Relaxed structures: RuFeIr6

In RuFeIr6, one Ru atom in 4 was replaced by Ni or Os. All runs used one cell of 32 atoms, in which the atoms and the lattice relaxed.

Ni substituting for Ru in RuFeIr6 (P4/mmm), 1 in 4, spin-polarized, relaxed in PBEsol:
{"group": "Cmmm", "cell": {"a": 7.566, "b": 15.119, "c": 7.565}, "sites": [["Fe", "4i", 0, 0.2474, 0], ["Fe", "4j", 0, 0.2511, 0.5], ["Ir", "8m", 0.25, 0.25, 0.249], ["Ir", "8n", 0, 0.1259, 0.2499], ["Ir", "8n", 0, 0.374, 0.2499], ["Ir", "8o", 0.2495, 0, 0.2505], ["Ir", "8p", 0.2499, 0.1259, 0], ["Ir", "8q", 0.2498, 0.374, 0.5], ["Ni", "2d", 0, 0, 0.5], ["Ru", "2a", 0, 0, 0], ["Ru", "2b", 0, 0.5, 0], ["Ru", "2c", 0, 0.5, 0.5]]}

Os substituting for Ru in RuFeIr6 (P4/mmm), 1 in 4, spin-polarized, relaxed in PBEsol:
{"group": "Cmmm", "cell": {"a": 7.585, "b": 15.165, "c": 7.586}, "sites": [["Fe", "4i", 0, 0.2494, 0], ["Fe", "4j", 0, 0.25, 0.5], ["Ir", "8m", 0.25, 0.25, 0.2503], ["Ir", "8n", 0, 0.1257, 0.25], ["Ir", "8n", 0, 0.3744, 0.2501], ["Ir", "8o", 0.25, 0.5, 0.25], ["Ir", "8p", 0.25, 0.1258, 0], ["Ir", "8q", 0.2499, 0.3744, 0.5], ["Os", "2c", 0, 0.5, 0.5], ["Ru", "2a", 0, 0, 0], ["Ru", "2b", 0, 0.5, 0], ["Ru", "2d", 0, 0, 0.5]]}

Os substituting for Ru in RuFeIr6 (P4/mmm), 1 in 4, spin-polarized, relaxed in r2SCAN:
{"group": "Cmmm", "cell": {"a": 7.643, "b": 15.291, "c": 7.643}, "sites": [["Fe", "4i", 0, 0.2505, 0], ["Fe", "4j", 0, 0.25, 0.5], ["Ir", "8m", 0.25, 0.25, 0.2503], ["Ir", "8n", 0, 0.1244, 0.2501], ["Ir", "8n", 0, 0.3756, 0.25], ["Ir", "8o", 0.2498, 0, 0.2502], ["Ir", "8p", 0.25, 0.1244, 0], ["Ir", "8q", 0.2499, 0.1243, 0.5], ["Os", "2d", 0, 0, 0.5], ["Ru", "2a", 0, 0, 0], ["Ru", "2b", 0, 0.5, 0], ["Ru", "2c", 0, 0.5, 0.5]]}
